Relaxed structures: WMoGe4

Films of WMoGe4 with (110) faces were cut to different thicknesses. Each has the bulk's composition, and bare surfaces. Indices refer to the conventional cell of the ordered crystal (Cmme). On the tetragonal axes of the simpler crystal in which Mo and W aren't told apart, (110) is of the type {112}. The in-plane lattice was held at the bulk's, and all atoms relaxed.

WMoGe4 (Cmme), relaxed in PBEsol (GPAW):
{"group": "Cmme", "cell": {"a": 4.67, "b": 8.189, "c": 9.34}, "sites": [["Ge", "8m", 0, 0.0873, 0.1256], ["Ge", "8m", 0, 0.0876, 0.6245], ["Mo", "4g", 0, 0.25, 0.3753], ["W", "4g", 0, 0.25, 0.8747]]}

The (110) surface of WMoGe4 (Cmme), 6.1 Å film, relaxed in PBEsol (GPAW):
18
Lattice="9.3397 0 0 0 4.7136 0 0 0 18.3757" pbc="T T F"
Ge 1.158 0.995 6.419
Ge 5.853 0.979 6.441
Mo 3.492 1.712 7.357
W 8.186 1.715 7.371
Ge 1.183 2.998 7.84
Ge 5.821 2.989 7.844
Ge 8.154 4.146 8.407
Ge 3.514 4.153 8.424
W 1.141 0.62 9.188
Mo 5.857 0.62 9.188
Ge 3.514 1.8 9.951
Ge 8.154 1.807 9.969
Ge 1.183 2.956 10.536
Ge 5.821 2.965 10.532
Mo 3.492 4.242 11.018
W 8.186 4.238 11.004
Ge 5.853 0.261 11.935
Ge 1.158 0.245 11.957

The (110) surface of WMoGe4 (Cmme), 8.1 Å film, relaxed in PBEsol (GPAW):
24
Lattice="9.3397 0 0 0 4.7136 0 0 0 20.4041" pbc="T T F"
Ge 5.856 0.842 6.471
Ge 1.153 0.852 6.455
Mo 3.498 1.678 7.331
W 8.179 1.681 7.35
Ge 1.179 2.975 7.739
Ge 5.827 2.956 7.761
Ge 3.512 4.124 8.441
Ge 8.161 4.119 8.442
W 1.161 0.632 9.249
Mo 5.842 0.624 9.26
Ge 3.51 1.765 9.898
Ge 8.163 1.763 9.92
Ge 1.177 3.033 10.484
Ge 5.829 3.03 10.506
Mo 3.497 4.172 11.144
W 8.179 4.164 11.155
Ge 1.179 0.677 11.962
Ge 5.827 0.671 11.963
Ge 3.513 1.84 12.643
Ge 8.161 1.82 12.665
W 1.16 3.115 13.054
Mo 5.841 3.117 13.073
Ge 8.187 3.943 13.949
Ge 3.484 3.954 13.933
